Computed properties of Ti6CoCu5 (Cmm2)

The starting structure is that of TiCu (P4/nmm), with 1/6 of the Cu replaced by Co in one ordered arrangement.

How was it computed?
r2SCAN: meta-GGA DFT (our DFT code), gave the structure
HSE06: hybrid DFT (our DFT code), at the r2SCAN geometry
PBEsol: plane-wave DFT (our DFT code), relaxed for itself
MACE-MPA-0: machine-learned potential, relaxed for itself

Computing times, on virtual CPUs of a shared AMD EPYC server
Method | k-points | One run
r2SCAN (our DFT code) | 8×8×5 | 94 s on 2 CPUs
r2SCAN (VASP) | 8×8×5 | not given
PBEsol (our DFT code) | 8×8×5 | 96 s on 1 CPU
r2SCAN+rVV10 (our DFT code) | 8×8×5 | 1.9 min on 1 CPU
HSE06 (our DFT code) | 8×8×5 | 2.3 min on 12 CPUs
MACE-MPA-0 | n/a | under 1 s on 1 CPU
One run is the wall time to compute the 12-atom cell from scratch, at fixed geometry with those k-points, plus any analysis of its bands, orbitals and charges, which differs between methods.

The properties listed below are for a state with no moment on Co. HSE06 tends to make a metal's bands too wide and its moments too large, so a GGA is often nearer to measurement. The density of states is a broadened average over interpolated bands, and can be 20% or more from the value at the Fermi level itself.

Where are the atoms?
data_Ti6CoCu5
_symmetry_space_group_name_H-M 'Cmm2'
_symmetry_Int_Tables_number 35
_cell_length_a 4.349
_cell_length_b 13.036
_cell_length_c 5.897
_cell_angle_alpha 90
_cell_angle_beta 90
_cell_angle_gamma 90
loop_
_atom_site_label
_atom_site_fract_x
_atom_site_fract_y
_atom_site_fract_z
Ti1 0 0.1624 0.6517
Ti2 0 0.3322 0.3565
Ti3 0 0.5 0.6532
Ti4 0 0 0.3522
Co1 0 0 0.863
Cu1 0 0.1651 0.1094
Cu2 0 0.3331 0.894
Cu3 0 0.5 0.1084

What does the calculation predict?
Property | r2SCAN | HSE06 | PBEsol | MACE-MPA-0
Formation energy (eV/atom) | −0.126 | n/a | −0.155 | −0.146
Volume per atom (Å³) | 13.93 | n/a | 13.64 | 14.27
Bulk modulus (GPa) | n/a | n/a | 150 | 147
Density of states within 0.4 eV of E_F (states/eV per atom) | 0.73 | 0.48 | 0.76 | n/a
Shear modulus (GPa) | n/a | n/a | 66 | 58
Debye temperature from elasticity (K) | n/a | n/a | 438 | 413

It has no band gap in r2SCAN. It has none in HSE06 either.

What is known of its stability?
At 0 K, PBEsol finds no imaginary vibration at the zone centre.